FeRuCo2Ni2 (Pc)

FeRuCo2Ni2 was modelled from FeCoNi (P3m1; itself made from Ni by substitution) by making a 2 + 2 superlattice of Fe and Ru (11-20) planes.

How was it computed?
We optimised the atoms and lattice with plane-wave PBE in VASP, keeping the symmetry. For comparison we relaxed it with the machine-learned potential MACE-MPA-0.

Computing times, on virtual CPUs of a shared server
Method | k-points | One run
PBE (VASP) | 8×7×6 | 4.6 min on 16 CPUs
MACE-MPA-0 | n/a | under 1 s on 1 CPU
One run is the wall time to compute the 12-atom cell from scratch, at fixed geometry with those k-points, plus any analysis of its bands, orbitals and charges, which differs between methods.

The density of states is a broadened average over interpolated bands, and can be 20% or more from the value at the Fermi level itself. The spins were started parallel, and another order may lie lower.

What does the calculation predict?
Property | PBE | MACE-MPA-0
Formation energy (eV/atom) | 0.093 | 0.092
Spin moment per atom (μB) | 1.12 | n/a
Volume per atom (Å³) | 11.57 | 11.68
Bulk modulus (GPa) | n/a | 188
Density of states within 0.4 eV of E_F (states/eV per atom) | 1.41 | n/a

It has no band gap in PBE, and the states at the Fermi level are mainly Co d and Ni d.

What is known of its stability?
At 0 K, MACE-MPA-0 finds no imaginary vibration in a supercell of 48 atoms. In PBE it is unstable against its elements.

Where are the atoms?
The crystal is monoclinic (Pc). Its primitive cell in POSCAR format:
FeRuCo2Ni2
1.0
-0.0004 4.4091 0
0 0 5.0719
6.2094 -0.0008 0
Ru Fe Co Ni
2 2 4 4
Direct
0 0.001 0.0034
0.5 0.249 0.0034
0.0001 0.5077 0.0016
0.5001 0.7423 0.0016
0.3334 0.9965 0.3356
0.3319 0.5026 0.3353
0.8334 0.2535 0.3356
0.8319 0.7474 0.3353
0.6666 0.9981 0.6607
0.668 0.5018 0.6632
0.1666 0.2519 0.6607
0.168 0.7482 0.6632